Relaxed structures: Ag2Ga2S3Se

In Ag2Ga2S3Se, a fraction x of the Se atoms was replaced by Te. Every composition used one cell of 16 atoms with 2 of these sites, and the atoms and the lattice relaxed.

Ag2Ga2S3Se (P1), relaxed in PBE (VASP):
16
Lattice="6.1006 -2.8969 0.0758 3.2613 2.897 5.2329 -2.8398 -5.7947 5.1577" pbc="T T T"
S 4.681 -1.99 2.654
Ga 2.8 -0.763 3.248
S 1.042 -2.21 3.71
Ag 5.261 -3.562 4.579
Se 3.261 -5.22 5.233
Se 3.261 0.575 5.233
Ag 1.261 -3.563 5.888
Ag 7.362 -0.666 5.963
S -0.621 -5.107 6.681
S 5.479 -2.21 6.756
Ga 3.722 -6.557 7.219
Ga 3.722 -0.763 7.219
S 1.841 -1.99 7.812
Ga 6.061 -3.661 8.481
S 4.303 -5.107 8.944
Ag 2.422 -3.563 9.737

Ag2Ga2S3Te (P1), relaxed in PBE (VASP):
16
Lattice="6.1714 -2.9221 0.0942 3.3126 2.9224 5.4231 -2.8597 -5.8458 5.3298" pbc="T T T"
S 4.741 -2.052 2.759
Ga 2.834 -0.825 3.301
S 1.066 -2.253 3.826
Ag 5.417 -3.521 4.742
Te 3.312 -5.209 5.423
Te 3.313 0.637 5.423
Ag 1.21 -3.521 6.106
Ag 7.382 -0.598 6.2
S -0.614 -5.175 6.926
S 5.558 -2.252 7.02
Ga 3.788 -6.671 7.546
Ga 3.789 -0.825 7.545
S 1.882 -2.053 8.089
Ga 6.146 -3.747 8.724
S 4.378 -5.176 9.25
Ag 2.558 -3.522 10.071
